Relaxed structures: Al2CS

One point defect at a time was put into strained Al2CS: Al vacancy (4-fold site); Al vacancy (3-fold site); S vacancy. The perfect cell has 28 atoms. Its lattice was held, and the atoms relaxed.

Al2CS (R3m), under -2% of biaxial strain in the (0001) plane (on the ordered crystal's own axes), relaxed in PBE (Quantum ESPRESSO):
{"group": "R3m", "cell": {"a": 3.386, "c": 18.384}, "sites": [["Al", "3a", 0, 0, 0.5205], ["Al", "3a", 0, 0, 0.978], ["C", "3a", 0, 0, 0.8741], ["S", "3a", 0, 0, 0.3774]]}

A neutral Al vacancy (4-fold site) in Al2CS (R3m), under -2% of biaxial strain in the (0001) plane (on the ordered crystal's own axes), 28-atom cell, spin-polarized, relaxed in PBE (Quantum ESPRESSO):
{"group": "R3", "cell": {"a": 8.959, "c": 18.384}, "sites": [["Al", "3a", 0, 0, 0.5209], ["Al", "9b", 0.0482, 0.2395, 0.1802], ["Al", "9b", 0.052, 0.2506, 0.6501], ["Al", "9b", 0.1394, 0.715, 0.5161], ["Al", "9b", 0.1457, 0.7248, 0.9822], ["C", "3a", 0, 0, 0.8545], ["C", "9b", 0.048, 0.2385, 0.5446], ["C", "9b", 0.1442, 0.7146, 0.8765], ["S", "3a", 0, 0, 0.3782], ["S", "9b", 0.0465, 0.2262, 0.0457], ["S", "9b", 0.1429, 0.7158, 0.3775]]}

A neutral Al vacancy (3-fold site) in Al2CS (R3m), under -2% of biaxial strain in the (0001) plane (on the ordered crystal's own axes), 28-atom cell, spin-polarized, relaxed in PBE (Quantum ESPRESSO):
{"group": "R3", "cell": {"a": 8.959, "c": 18.384}, "sites": [["Al", "3a", 0, 0, 0.4074], ["Al", "9b", 0.0471, 0.2345, 0.0751], ["Al", "9b", 0.0492, 0.2349, 0.6119], ["Al", "9b", 0.1391, 0.7089, 0.9464], ["Al", "9b", 0.1497, 0.7162, 0.4064], ["C", "3a", 0, 0, 0.303], ["C", "9b", 0.0528, 0.2661, 0.9732], ["C", "9b", 0.144, 0.7154, 0.3021], ["S", "3a", 0, 0, 0.8067], ["S", "9b", 0.0486, 0.2383, 0.4733], ["S", "9b", 0.1405, 0.7148, 0.8062]]}

A neutral S vacancy in Al2CS (R3m), under -2% of biaxial strain in the (0001) plane (on the ordered crystal's own axes), 28-atom cell, relaxed in PBE (Quantum ESPRESSO):
{"group": "R3", "cell": {"a": 8.959, "c": 18.384}, "sites": [["Al", "3a", 0, 0, 0.3848], ["Al", "3a", 0, 0, 0.8364], ["Al", "9b", 0.0482, 0.2392, 0.042], ["Al", "9b", 0.0539, 0.2417, 0.5032], ["Al", "9b", 0.1415, 0.7125, 0.3788], ["Al", "9b", 0.1668, 0.7063, 0.8339], ["C", "3a", 0, 0, 0.7324], ["C", "9b", 0.0486, 0.2384, 0.3987], ["C", "9b", 0.1441, 0.7144, 0.7298], ["S", "9b", 0.0582, 0.2481, 0.9003], ["S", "9b", 0.1415, 0.7234, 0.2339]]}
